Relaxed structures: MnAl

The outermost plane of Al on both faces of a (100) film of MnAl was replaced by Ga, In or Sn. The film has 8 atoms in its cell. They relaxed, at the in-plane lattice that an earlier step gave it.

A (100) film of MnAl, about 8 Å thick (on the ordered crystal's own axes), spin-polarized, relaxed in PBEsol (our DFT code):
8
Lattice="2.7313 0 0 0 4.3761 0 0 0 19.4003" pbc="T T F"
Al 1.366 2.491 6.369
Mn 0 0.303 6.598
Mn 0 3.051 8.587
Al 1.366 0.885 8.677
Al 1.366 3.492 10.724
Mn 0 1.326 10.814
Mn 0 4.073 12.802
Al 1.366 1.885 13.031

A (100) film of MnAl, about 8 Å thick (on the ordered crystal's own axes), spin-polarized, relaxed in r2SCAN (VASP) (doubtful):
8
Lattice="2.7313 0 0 0 4.3761 0 0 0 19.4003" pbc="T T F"
Al 1.366 2.442 6.319
Mn 0 0.245 6.375
Al 1.366 0.839 8.593
Mn 0 3.021 8.635
Mn 0 1.355 10.766
Al 1.366 3.538 10.807
Mn 0 4.131 13.025
Al 1.366 1.934 13.082

A (100) film of MnAl, about 8 Å thick (on the ordered crystal's own axes), with Ga for the outermost Al, spin-polarized, relaxed in PBEsol (our DFT code):
8
Lattice="2.7313 0 0 0 4.3761 0 0 0 19.6676" pbc="T T F"
Ga 1.366 2.43 6.495
Mn 0 0.237 6.702
Mn 0 3.031 8.748
Al 1.366 0.857 8.796
Mn 0 1.346 10.92
Al 1.366 3.52 10.872
Mn 0 4.14 12.965
Ga 1.366 1.946 13.172

A (100) film of MnAl, about 8 Å thick (on the ordered crystal's own axes), with Ga for the outermost Al, spin-polarized, relaxed in r2SCAN (VASP) (doubtful):
8
Lattice="2.7313 0 0 0 4.3761 0 0 0 19.6676" pbc="T T F"
Ga 1.366 2.362 6.401
Mn 0 0.168 6.477
Al 1.366 0.844 8.714
Mn 0 3.036 8.791
Mn 0 1.341 10.877
Al 1.366 3.532 10.954
Mn 0 4.208 13.191
Ga 1.366 2.014 13.266

A (100) film of MnAl, about 8 Å thick (on the ordered crystal's own axes), with In for the outermost Al, spin-polarized, relaxed in PBEsol (our DFT code):
8
Lattice="2.7313 0 0 0 4.3761 0 0 0 19.6676" pbc="T T F"
In 1.366 3.282 5.983
Mn 0 1.094 6.9
Mn 0 3.282 8.47
Al 1.366 1.094 9.01
Al 1.366 3.282 10.658
Mn 0 1.094 11.198
Mn 0 3.282 12.767
In 1.366 1.094 13.685

A (100) film of MnAl, about 8 Å thick (on the ordered crystal's own axes), with In for the outermost Al, spin-polarized, relaxed in r2SCAN (VASP) (doubtful):
8
Lattice="2.7313 0 0 0 4.3761 0 0 0 19.6676" pbc="T T F"
In 1.366 3.282 5.57
Mn 0 1.094 6.691
Mn 0 3.282 8.384
Al 1.366 1.094 8.989
Al 1.366 3.282 10.678
Mn 0 1.094 11.284
Mn 0 3.282 12.976
In 1.366 1.094 14.098

A (100) film of MnAl, about 8 Å thick (on the ordered crystal's own axes), with Sn for the outermost Al, spin-polarized, relaxed in PBEsol (our DFT code):
8
Lattice="2.7313 0 0 0 4.3761 0 0 0 19.6676" pbc="T T F"
Sn 1.366 3.282 5.993
Mn 0 1.094 6.819
Mn 0 3.282 8.463
Al 1.366 1.094 8.989
Al 1.366 3.282 10.679
Mn 0 1.094 11.205
Mn 0 3.282 12.848
Sn 1.366 1.094 13.675

A (100) film of MnAl, about 8 Å thick (on the ordered crystal's own axes), with Sn for the outermost Al, spin-polarized, relaxed in r2SCAN (VASP) (doubtful):
8
Lattice="2.7313 0 0 0 4.3761 0 0 0 19.6676" pbc="T T F"
Sn 1.366 3.282 5.559
Mn 0 1.094 6.685
Mn 0 3.282 8.332
Al 1.366 1.094 9.004
Al 1.366 3.282 10.664
Mn 0 1.094 11.335
Mn 0 3.282 12.983
Sn 1.366 1.094 14.109
